Relaxed structures: Pt2PdGe

In Pt2PdGe, one Pt atom in 16 (13-fold site) was replaced by Fe, Cu or Ag. All runs used one cell of 32 atoms, in which the atoms and the lattice relaxed.

Pt2PdGe (Fmmm), relaxed in r2SCAN:
{"group": "Fmmm", "cell": {"a": 7.708, "b": 7.794, "c": 8.041}, "sites": [["Ge", "8i", 0, 0, 0.2465], ["Pd", "8g", 0.1886, 0, 0.5], ["Pt", "8f", 0.25, 0.25, 0.25], ["Pt", "8h", 0, 0.193, 0]]}

Fe substituting for Pt (13-fold site) in Pt2PdGe (Fmmm), 1 in 16, spin-polarized, relaxed in r2SCAN:
{"group": "Imm2", "cell": {"a": 8.067, "b": 15.362, "c": 7.76}, "sites": [["Fe", "2a", 0, 0, 0.7026], ["Ge", "4c", 0.2461, 0.5, 0.4992], ["Ge", "4c", 0.2481, 0, 0.502], ["Ge", "8e", 0.2474, 0.2507, 0.999], ["Pd", "4d", 0, 0.0928, 0.0018], ["Pd", "4d", 0, 0.1537, 0.5024], ["Pd", "4d", 0, 0.3433, 0.4982], ["Pd", "4d", 0, 0.4054, 0.9984], ["Pt", "2a", 0, 0, 0.3169], ["Pt", "2b", 0, 0.5, 0.3062], ["Pt", "2b", 0, 0.5, 0.6908], ["Pt", "4d", 0, 0.2482, 0.8071], ["Pt", "4d", 0, 0.251, 0.1907], ["Pt", "8e", 0.2462, 0.1201, 0.7473], ["Pt", "8e", 0.2498, 0.1261, 0.2496]]}

Fe substituting for Pt (13-fold site) in Pt2PdGe (Fmmm), 1 in 16, spin-polarized, relaxed in PBEsol:
{"group": "Imm2", "cell": {"a": 8.018, "b": 15.261, "c": 7.701}, "sites": [["Fe", "2a", 0, 0, 0.6972], ["Ge", "4c", 0.2456, 0, 0.5057], ["Ge", "4c", 0.2477, 0.5, 0.4992], ["Ge", "8e", 0.2484, 0.2506, 0.9994], ["Pd", "4d", 0, 0.0942, 0.9984], ["Pd", "4d", 0, 0.1517, 0.5032], ["Pd", "4d", 0, 0.3449, 0.4986], ["Pd", "4d", 0, 0.4046, 0.9985], ["Pt", "2a", 0, 0, 0.3103], ["Pt", "2b", 0, 0.5, 0.3043], ["Pt", "2b", 0, 0.5, 0.693], ["Pt", "4d", 0, 0.2489, 0.8048], ["Pt", "4d", 0, 0.2505, 0.1938], ["Pt", "8e", 0.2476, 0.1216, 0.7486], ["Pt", "8e", 0.2495, 0.1254, 0.2496]]}

Cu substituting for Pt (13-fold site) in Pt2PdGe (Fmmm), 1 in 16, relaxed in r2SCAN:
{"group": "Imm2", "cell": {"a": 8.068, "b": 15.333, "c": 7.759}, "sites": [["Cu", "2a", 0, 0, 0.704], ["Ge", "4c", 0.2458, 0.5, 0.501], ["Ge", "4c", 0.2471, 0, 0.5053], ["Ge", "8e", 0.2473, 0.2511, 0.9996], ["Pd", "4d", 0, 0.0928, 0.9996], ["Pd", "4d", 0, 0.153, 0.5025], ["Pd", "4d", 0, 0.3435, 0.498], ["Pd", "4d", 0, 0.4054, 0.9979], ["Pt", "2a", 0, 0, 0.3167], ["Pt", "2b", 0, 0.5, 0.3062], ["Pt", "2b", 0, 0.5, 0.6921], ["Pt", "4d", 0, 0.2482, 0.8065], ["Pt", "4d", 0, 0.2509, 0.1906], ["Pt", "8e", 0.2468, 0.1205, 0.7462], ["Pt", "8e", 0.2493, 0.1256, 0.2487]]}

Cu substituting for Pt (13-fold site) in Pt2PdGe (Fmmm), 1 in 16, relaxed in PBEsol:
{"group": "Imm2", "cell": {"a": 8.023, "b": 15.223, "c": 7.72}, "sites": [["Cu", "2a", 0, 0, 0.7055], ["Ge", "4c", 0.2465, 0.5, 0.5009], ["Ge", "4c", 0.2469, 0, 0.5045], ["Ge", "8e", 0.248, 0.2509, 0.9993], ["Pd", "4d", 0, 0.0943, 0.9991], ["Pd", "4d", 0, 0.1514, 0.5026], ["Pd", "4d", 0, 0.3452, 0.4986], ["Pd", "4d", 0, 0.404, 0.9985], ["Pt", "2a", 0, 0, 0.3115], ["Pt", "2b", 0, 0.5, 0.3038], ["Pt", "2b", 0, 0.5, 0.6948], ["Pt", "4d", 0, 0.2486, 0.8037], ["Pt", "4d", 0, 0.2507, 0.1934], ["Pt", "8e", 0.2471, 0.1212, 0.7469], ["Pt", "8e", 0.2492, 0.1254, 0.2492]]}

Ag substituting for Pt (13-fold site) in Pt2PdGe (Fmmm), 1 in 16, relaxed in r2SCAN:
{"group": "Imm2", "cell": {"a": 8.109, "b": 15.395, "c": 7.772}, "sites": [["Ag", "2a", 0, 0, 0.6988], ["Ge", "4c", 0.2439, 0.5, 0.9886], ["Ge", "4c", 0.2456, 0.5, 0.4978], ["Ge", "8e", 0.2469, 0.2501, 0.9978], ["Pd", "4d", 0, 0.0935, 0.0047], ["Pd", "4d", 0, 0.1556, 0.5022], ["Pd", "4d", 0, 0.344, 0.5018], ["Pd", "4d", 0, 0.4039, 0.0012], ["Pt", "2a", 0, 0, 0.3157], ["Pt", "2b", 0, 0.5, 0.3061], ["Pt", "2b", 0, 0.5, 0.6924], ["Pt", "4d", 0, 0.2486, 0.8071], ["Pt", "4d", 0, 0.2495, 0.191], ["Pt", "8e", 0.2485, 0.3753, 0.2506], ["Pt", "8e", 0.2497, 0.1254, 0.2512]]}

Ag substituting for Pt (13-fold site) in Pt2PdGe (Fmmm), 1 in 16, relaxed in PBEsol:
{"group": "Imm2", "cell": {"a": 8.061, "b": 15.291, "c": 7.726}, "sites": [["Ag", "2a", 0, 0, 0.7004], ["Ge", "4c", 0.2445, 0.5, 0.9923], ["Ge", "4c", 0.2464, 0.5, 0.4996], ["Ge", "8e", 0.2477, 0.25, 0.9988], ["Pd", "4d", 0, 0.0951, 0.0035], ["Pd", "4d", 0, 0.1542, 0.5015], ["Pd", "4d", 0, 0.3457, 0.501], ["Pd", "4d", 0, 0.4025, 0.0004], ["Pt", "2a", 0, 0, 0.3123], ["Pt", "2b", 0, 0.5, 0.3039], ["Pt", "2b", 0, 0.5, 0.6955], ["Pt", "4d", 0, 0.2488, 0.8047], ["Pt", "4d", 0, 0.2497, 0.1939], ["Pt", "8e", 0.2488, 0.3754, 0.2494], ["Pt", "8e", 0.2496, 0.1254, 0.2502]]}
